Relaxed structures: MgSnO3

Films of MgSnO3 with (11-20) faces were cut to different thicknesses. Each has the bulk's composition, and bare surfaces. The in-plane lattice was held at the bulk's, and all atoms relaxed.

The (11-20) surface of MgSnO3 (R-3), 5.2 Å film, relaxed in LDA (VASP):
20
Lattice="7.622 0 0 -0.4348 5.5241 0 0 0 17.7181" pbc="T T F"
O 3.153 1.072 6.692
O 6.279 2.534 6.727
O 0.335 5.216 6.794
Mg 0.372 1.573 7.194
Sn 4.939 1.295 7.477
Sn 2.104 4.862 7.571
Mg 6.499 4.225 7.774
O 4.149 4.718 7.945
O 1.36 3.003 8.149
O 6.699 0.62 8.472
O 4.517 2.142 9.246
O 1.799 5.283 9.569
O 6.631 3.569 9.774
Mg 4.281 4.061 9.944
Sn 1.055 3.425 10.147
Sn 6.277 1.467 10.241
Mg 3.221 1.189 10.524
O 2.824 3.07 10.924
O 4.937 0.228 10.991
O 0.441 1.69 11.026

The (11-20) surface of MgSnO3 (R-3), 7.9 Å film, relaxed in LDA (VASP):
30
Lattice="7.622 0 0 -0.4348 5.5241 0 0 0 20.3349" pbc="T T F"
O 5.654 2.702 6.541
O 2.967 0.938 6.819
O 0.409 4.849 6.824
Sn 4.798 1.32 7.523
Mg 6.31 4.222 7.528
Sn 2.225 4.56 7.525
Mg 0.983 1.184 7.645
O 4.201 4.735 8.046
O 6.74 0.779 8.331
O 1.675 2.863 8.519
O 1.951 0.045 9.23
O 4.416 1.95 9.422
O 6.573 3.581 9.444
Mg 4.558 3.944 10.021
Sn 6.367 1.601 10.158
Sn 0.82 3.923 10.177
Mg 2.629 1.58 10.314
O 0.614 1.943 10.891
O 2.771 3.574 10.913
O 5.236 5.479 11.104
O 5.512 2.661 11.816
O 0.447 4.745 12.003
O 2.986 0.789 12.289
Mg 6.205 4.34 12.69
Sn 4.962 0.964 12.81
Mg 0.877 1.302 12.807
Sn 2.389 4.204 12.812
O 6.778 0.675 13.511
O 4.22 4.586 13.516
O 1.533 2.822 13.794

The (11-20) surface of MgSnO3 (R-3), 10.5 Å film, relaxed in LDA (VASP):
40
Lattice="7.622 0 0 -0.4348 5.5241 0 0 0 22.9517" pbc="T T F"
O 5.615 2.712 6.518
O 2.955 0.922 6.824
O 0.414 4.808 6.827
Sn 4.789 1.322 7.515
Mg 6.292 4.216 7.52
Sn 2.232 4.541 7.54
Mg 0.979 1.158 7.634
O 4.199 4.745 8.072
O 6.734 0.787 8.319
O 1.691 2.833 8.543
O 1.923 0.029 9.22
O 4.42 1.972 9.406
O 6.573 3.588 9.419
Mg 4.599 3.965 10.107
Mg 2.611 1.622 10.211
Sn 6.359 1.609 10.151
Sn 0.798 3.913 10.175
O 0.603 1.932 10.895
O 2.758 3.603 10.942
O 5.701 0.014 11.196
O 5.515 2.748 11.756
O 0.4 4.683 12.01
O 2.99 0.83 12.057
Mg 0.982 1.14 12.74
Sn 4.857 1.153 12.801
Mg 6.182 4.322 12.844
Sn 2.361 4.374 12.777
O 6.796 0.79 13.546
O 4.208 4.698 13.533
O 1.67 2.733 13.731
O 1.468 5.453 14.408
O 4.482 1.975 14.633
O 6.582 3.541 14.879
Mg 2.615 1.604 15.318
Sn 6.427 1.44 15.437
Sn 0.927 3.745 15.412
Mg 4.489 4.07 15.432
O 0.638 1.84 16.128
O 2.745 3.478 16.125
O 5.601 0.05 16.434
